Orthorhombic ZnPbHg2SeTe3 from first principles

ZnPbHg2SeTe3 was modelled from Cd2Hg2SeTe3 (Pmm2; itself made from HgTe by substitution) by replacing 50% of the Cd by Zn in an ordered pattern, then replacing Cd by Pb.

Structure relaxed by HSE06 in our DFT code. Relaxed separately: r2SCAN (our DFT code) and the machine-learned potential MACE-MPA-0.

Computing times, on virtual CPUs of a shared AMD EPYC server
Method | k-points | One run
HSE06 (our DFT code) | 5×3×4 | 94 s on 2 CPUs
r2SCAN (our DFT code) | 5×3×4 | 61 s on 1 CPU
SCAN (GPAW) | 5×3×4 | not given
r2SCAN-L (VASP) | 5×3×4 | not given
M05-2X (VASP) | 3×2×2 | not given
MACE-MPA-0 | n/a | under 1 s on 1 CPU
One run is the wall time to compute the 8-atom cell from scratch, at fixed geometry with those k-points, plus any analysis of its bands, orbitals and charges, which differs between methods.

A machine-learned potential finds that this structure, once disturbed, distorts and gains at least 11 meV per atom. Spin-orbit coupling is left out of the properties listed below, though the crystal holds Hg, Pb and Te.

Property | HSE06 | r2SCAN | MACE-MPA-0
Band gap (eV) | 0.48 | 0.21 | n/a
Formation energy (eV/atom) | −0.333 | −0.295 | −0.258
Volume per atom (Å³) | 34.49 | 34.05 | 35.74
Highest TO phonon at Γ (cm⁻¹) | 189 | 198 | 167

M05-2X typically makes a semiconductor's gap 2.1 eV too wide. The hybrid M05-2X in the program VASP disagrees on the band gap, giving 2.49 eV. Rev-vdW-DF2 in the program VASP has no result, as it relaxes the crystal to another structure. Local-orbital LDA in the program CP2K has no result, as it relaxes the crystal to another structure.

At 0 K, HSE06 finds it unstable, with imaginary vibration at the zone centre (down to 32i cm⁻¹).

The crystal is orthorhombic (Pmm2). Its primitive cell in POSCAR format:
ZnPbHg2SeTe3
1.0
4.5023 0 0
0 10.0251 0
0 0 6.1137
Se Zn Pb Te Hg
1 1 1 3 2
Direct
0.5 0 0.7981
0 0 0.0048
0 0.5 0.0056
0 0.7842 0.2455
0.5 0.5 0.6697
0 0.2158 0.2455
0.5 0.7948 0.5153
0.5 0.2052 0.5153